Relaxed structures: Ti3MoSi2

In Ti3MoSi2, every Mo atom was replaced by V, Nb or Ta. Each began in the structure of Ti3MoSi2, and the atoms and the lattice relaxed within its symmetry.

Ti3MoSi2 (Cmmm), relaxed in PBEsol:
{"group": "Cmmm", "cell": {"a": 4.108, "b": 12.328, "c": 3.455}, "sites": [["Mo", "2d", 0, 0, 0.5], ["Si", "4j", 0, 0.3452, 0.5], ["Ti", "2b", 0, 0.5, 0], ["Ti", "4i", 0, 0.1738, 0]]}

Ti3VSi2 (Cmmm), relaxed in PBEsol:
{"group": "Cmmm", "cell": {"a": 3.927, "b": 12.401, "c": 3.519}, "sites": [["Si", "4j", 0, 0.3472, 0.5], ["Ti", "2b", 0, 0.5, 0], ["Ti", "4i", 0, 0.1724, 0], ["V", "2d", 0, 0, 0.5]]}

Ti3NbSi2 (Cmmm), relaxed in PBEsol:
{"group": "Cmmm", "cell": {"a": 4.078, "b": 12.706, "c": 3.498}, "sites": [["Nb", "2d", 0, 0, 0.5], ["Si", "4j", 0, 0.346, 0.5], ["Ti", "2b", 0, 0.5, 0], ["Ti", "4i", 0, 0.1751, 0]]}

Ti3TaSi2 (Cmmm), relaxed in PBEsol:
{"group": "Cmmm", "cell": {"a": 4.083, "b": 12.651, "c": 3.509}, "sites": [["Si", "4j", 0, 0.3463, 0.5], ["Ta", "2d", 0, 0, 0.5], ["Ti", "2b", 0, 0.5, 0], ["Ti", "4i", 0, 0.1755, 0]]}
